Relaxed structures: InAl2N3

The amount of O in InAl2N3 was varied, by putting it in place of one N atom (next to 4 Al) in cells of 24 and 12 atoms. In each cell the atoms and the lattice relaxed.

InAl2N3 (Cmc21), relaxed in PBE (VASP):
{"group": "Cmc2_1", "cell": {"a": 3.256, "b": 17.139, "c": 5.274}, "sites": [["Al", "4a", 0, 0.119, 0.9968], ["Al", "4a", 0, 0.227, 0.5034], ["In", "4a", 0, 0.4417, 0.0007], ["N", "4a", 0, 0.1255, 0.6401], ["N", "4a", 0, 0.223, 0.1305], ["N", "4a", 0, 0.4337, 0.5885]]}

InAl2N3 (Cmc21), relaxed in LDA (SIESTA):
{"group": "Cmc2_1", "cell": {"a": 3.209, "b": 16.865, "c": 5.2}, "sites": [["Al", "4a", 0, 0.1187, 0.5025], ["Al", "4a", 0, 0.2272, 0.9974], ["In", "4a", 0, 0.4416, 0.4997], ["N", "4a", 0, 0.1253, 0.8599], ["N", "4a", 0, 0.223, 0.3696], ["N", "4a", 0, 0.4342, 0.9108]]}

O substituting for N (next to 4 Al) in InAl2N3 (Cmc21), 8.33% O, relaxed in PBE (VASP):
24
Lattice="3.2578 0.001 5.2984 3.2577 -0.0008 -5.2983 1.6293 8.6358 0.0015" pbc="T T T"
N 4.905 6.43 -3.396
N 3.258 3.852 -3.33
In 3.26 7.644 -2.667
Al 3.258 2.052 -2.617
Al 4.832 4.747 -2.636
N 3.258 2.172 -0.726
N 1.629 4.776 -0.688
N 4.887 4.775 -0.688
N 3.259 7.466 -0.476
N 6.515 7.465 -0.46
Al 3.258 3.914 -0.095
In 1.618 0.983 -0.011
In 4.898 0.987 -0.008
Al 6.516 3.913 -0.008
Al 1.633 6.587 0.022
Al 4.883 6.586 0.024
N 4.869 6.433 1.904
O 3.257 3.851 1.961
N 1.631 1.197 2.169
N 4.884 1.198 2.17
Al 3.258 2.004 2.689
Al 4.943 4.749 2.662
In 3.256 7.65 2.65
N 3.258 2.203 4.541

O substituting for N (next to 4 Al) in InAl2N3 (Cmc21), 8.33% O, relaxed in LDA (SIESTA):
24
Lattice="3.2118 0.0014 5.2243 3.2118 -0.0016 -5.2243 1.6057 8.4971 0.0024" pbc="T T T"
N 3.213 3.788 -3.281
N 4.839 6.326 -3.35
Al 3.211 2.014 -2.582
Al 4.767 4.663 -2.593
In 3.217 7.52 -2.632
N 3.211 2.132 -0.713
N 1.604 4.699 -0.675
N 4.819 4.698 -0.673
N 3.213 7.352 -0.475
N 6.422 7.351 -0.457
Al 3.211 3.853 -0.078
In 1.592 0.968 -0.012
In 4.831 0.971 -0.007
Al 6.424 3.854 -0.001
Al 1.611 6.486 0.018
Al 4.813 6.484 0.021
O 3.21 3.789 1.932
N 4.799 6.334 1.879
N 1.607 1.172 2.133
N 4.814 1.178 2.134
Al 3.21 1.97 2.645
Al 4.869 4.667 2.63
In 3.209 7.528 2.615
N 3.211 2.167 4.475

O substituting for N (next to 4 Al) in InAl2N3 (Cmc21), 16.7% O, relaxed in PBE (VASP):
12
Lattice="3.2586 0 0 0 -0.0384 5.3158 1.6293 -8.7121 0.0625" pbc="T T T"
Al 3.259 -2.082 0.077
N 3.259 -2.293 1.947
O 1.629 -4.808 2.013
N 3.259 -7.377 2.149
Al 1.629 -6.694 2.733
Al 3.259 -3.935 2.723
In 1.629 -0.993 2.673
N 1.629 -6.544 4.598
N 3.259 -3.953 4.66
N 1.629 -1.262 4.901
In 3.259 -7.786 5.329
Al 1.629 -4.822 5.269

O substituting for N (next to 4 Al) in InAl2N3 (Cmc21), 16.7% O, relaxed in LDA (SIESTA):
12
Lattice="3.2132 0 0 0 -0.0553 5.2316 1.6066 -8.5735 0.0902" pbc="T T T"
Al 3.213 -2.054 0.098
N 3.213 -2.266 1.944
O 1.607 -4.736 2.002
N 3.213 -7.239 2.09
In 1.607 -0.976 2.644
Al 1.607 -6.594 2.684
Al 3.213 -3.89 2.711
N 1.607 -6.461 4.527
N 3.213 -3.914 4.618
N 1.607 -1.263 4.849
In 3.213 -7.682 5.235
Al 1.607 -4.768 5.225
